Relaxed structures: Ba2Zn2Al

Films of Ba2Zn2Al with (010) faces were cut to different thicknesses. Each has the bulk's composition, and bare surfaces. Indices refer to the conventional cell of the ordered crystal (C2/m). The in-plane lattice was held at the bulk's, and all atoms relaxed.

The (010) surface of Ba2Zn2Al (C2/m), 4.9 Å film, relaxed in r2SCAN:
20
Lattice="11.718 -0.0661 0 -5.4456 10.2174 0 0 0 15.4659" pbc="T T F"
Ba 6.563 1.894 5.759
Ba -0.291 8.257 5.759
Ba 0.29 3.491 6.24
Ba 5.983 6.66 6.24
Zn 3.761 3.988 6.727
Zn 2.511 6.164 6.727
Al 3.316 1.293 6.94
Al 2.956 8.859 6.94
Zn 7.996 4.382 7.634
Zn -1.724 5.769 7.634
Zn 0.999 0.66 7.831
Zn 5.274 9.491 7.831
Al 5.679 3.75 8.526
Al 0.593 6.401 8.526
Zn 5.234 1.055 8.739
Zn 1.039 9.096 8.739
Ba 8.705 1.552 9.226
Ba -2.433 8.6 9.226
Ba 2.432 3.148 9.707
Ba 3.84 7.003 9.707

The (010) surface of Ba2Zn2Al (C2/m), 4.9 Å film, relaxed in PBEsol:
20
Lattice="11.3526 -0.0034 0 -5.2223 10.0084 0 0 0 15.4659" pbc="T T F"
Ba 6.423 1.818 5.797
Ba -0.293 8.187 5.797
Ba 0.229 3.543 6.252
Ba 5.901 6.462 6.252
Zn 3.657 3.923 6.675
Zn 2.473 6.082 6.675
Al 3.225 1.317 6.944
Al 2.905 8.688 6.944
Zn 7.855 4.197 7.595
Zn -1.724 5.808 7.595
Zn 0.887 0.804 7.87
Zn 5.243 9.201 7.87
Al 5.517 3.684 8.522
Al 0.614 6.321 8.522
Zn 5.084 1.078 8.79
Zn 1.046 8.927 8.79
Ba 8.512 1.458 9.214
Ba -2.382 8.547 9.214
Ba 2.318 3.183 9.669
Ba 3.812 6.822 9.669

The (010) surface of Ba2Zn2Al (C2/m), 7.4 Å film, relaxed in r2SCAN:
30
Lattice="11.718 -0.0661 0 -5.4456 10.2174 0 0 0 17.9317" pbc="T T F"
Ba 1.372 3.306 4.893
Ba 4.9 6.845 4.893
Ba 6.702 2.109 6.511
Ba -0.43 8.043 6.511
Zn 3.918 4.06 6.676
Zn 2.354 6.092 6.676
Zn 0.827 0.882 7.03
Al 3.323 1.483 7.046
Al 2.95 8.669 7.046
Zn 5.445 9.269 7.03
Zn 4.78 0.507 8.966
Ba 9.693 1.384 8.966
Al 4.535 3.05 8.966
Ba 1.091 3.761 8.966
Zn 7.94 4.423 8.966
Zn -1.668 5.728 8.966
Ba 5.182 6.391 8.966
Al 1.737 7.102 8.966
Ba -3.42 8.767 8.966
Zn 1.492 9.644 8.966
Zn 0.827 0.882 10.902
Al 3.323 1.483 10.886
Al 2.95 8.669 10.886
Zn 5.445 9.269 10.902
Zn 3.918 4.06 11.255
Zn 2.354 6.092 11.255
Ba 6.702 2.109 11.42
Ba -0.43 8.043 11.42
Ba 1.372 3.306 13.038
Ba 4.9 6.845 13.038

The (010) surface of Ba2Zn2Al (C2/m), 7.4 Å film, relaxed in PBEsol:
30
Lattice="11.3526 -0.0034 0 -5.2223 10.0084 0 0 0 17.9317" pbc="T T F"
Ba 1.228 3.287 5.053
Ba 4.902 6.718 5.053
Ba 6.576 1.952 6.382
Ba -0.446 8.053 6.382
Zn 3.884 3.995 6.71
Zn 2.246 6.01 6.71
Al 3.33 1.416 6.964
Al 2.801 8.589 6.964
Zn 0.843 0.858 7.166
Zn 5.287 9.147 7.166
Zn 4.622 0.55 8.966
Ba 9.342 1.567 8.966
Al 4.844 3.098 8.966
Ba 1.362 3.574 8.966
Zn 7.52 4.522 8.966
Zn -1.389 5.483 8.966
Ba 4.768 6.431 8.966
Al 1.287 6.907 8.966
Ba -3.212 8.438 8.966
Zn 1.508 9.455 8.966
Zn 0.843 0.858 10.766
Zn 5.287 9.147 10.766
Al 3.33 1.416 10.968
Al 2.801 8.589 10.968
Zn 3.884 3.995 11.221
Zn 2.246 6.01 11.221
Ba 6.576 1.952 11.55
Ba -0.446 8.053 11.55
Ba 1.228 3.287 12.879
Ba 4.902 6.718 12.879

The (010) surface of Ba2Zn2Al (C2/m), 9.9 Å film, relaxed in r2SCAN:
40
Lattice="11.718 -0.0661 0 -5.4456 10.2174 0 0 0 20.3976" pbc="T T F"
Ba 0.178 3.865 6.029
Ba 6.094 6.286 6.029
Ba 6.776 1.772 6.372
Ba -0.504 8.38 6.372
Zn 0.951 0.727 6.485
Al 3.328 1.472 6.545
Al 2.944 8.679 6.545
Zn 5.321 9.424 6.485
Zn 3.802 3.998 6.742
Zn 2.471 6.153 6.742
Zn 8.012 4.34 8.532
Zn -1.74 5.811 8.532
Al 5.476 3.788 8.809
Al 0.797 6.363 8.809
Ba 9.849 0.935 8.926
Zn 4.649 1.03 8.891
Zn 1.624 9.121 8.891
Ba -3.577 9.216 8.926
Ba 2.064 3.202 9.344
Ba 4.208 6.949 9.344
Ba 6.931 1.841 11.054
Ba -0.658 8.311 11.054
Zn 4.346 4.013 11.506
Ba -0.854 4.108 11.472
Ba 7.126 6.044 11.472
Zn 1.926 6.139 11.506
Al 3.52 1.255 11.589
Al 2.753 8.897 11.589
Zn 0.983 0.703 11.866
Zn 5.289 9.449 11.866
Zn 5.194 1.044 13.656
Zn 1.079 9.107 13.656
Al 5.667 3.571 13.852
Zn 8.044 4.315 13.912
Zn -1.771 5.836 13.912
Al 0.605 6.581 13.852
Ba 2.219 3.271 14.025
Ba 4.053 6.88 14.025
Ba 8.817 1.177 14.369
Ba -2.544 8.974 14.369

The (010) surface of Ba2Zn2Al (C2/m), 9.9 Å film, relaxed in PBEsol:
40
Lattice="11.3526 -0.0034 0 -5.2223 10.0084 0 0 0 20.3976" pbc="T T F"
Ba -0.119 3.898 6.234
Ba 6.249 6.107 6.234
Ba 6.65 1.745 6.383
Ba -0.52 8.26 6.383
Al 3.306 1.449 6.606
Al 2.824 8.556 6.606
Zn 0.877 0.829 6.659
Zn 3.742 3.97 6.719
Zn 2.388 6.035 6.719
Zn 5.253 9.176 6.659
Zn 7.905 4.118 8.565
Zn -1.774 5.887 8.565
Al 5.308 3.682 8.848
Al 0.822 6.323 8.848
Zn 4.61 0.952 8.932
Zn 1.52 9.053 8.932
Ba 9.524 0.962 9.024
Ba -3.393 9.043 9.024
Ba 1.98 3.138 9.26
Ba 4.151 6.867 9.26
Ba 6.762 1.863 11.138
Ba -0.632 8.142 11.138
Ba -0.782 4.039 11.373
Ba 6.912 5.966 11.373
Al 3.433 1.319 11.55
Zn 4.131 4.049 11.466
Zn 1.999 5.956 11.466
Al 2.697 8.686 11.55
Zn 0.837 0.883 11.832
Zn 5.294 9.122 11.832
Zn 4.999 1.031 13.679
Zn 7.865 4.172 13.739
Zn -1.734 5.833 13.739
Zn 1.131 8.974 13.679
Al 5.435 3.551 13.791
Al 0.695 6.454 13.791
Ba 2.092 3.256 14.015
Ba 4.039 6.749 14.015
Ba 8.86 1.103 14.163
Ba -2.73 8.902 14.163
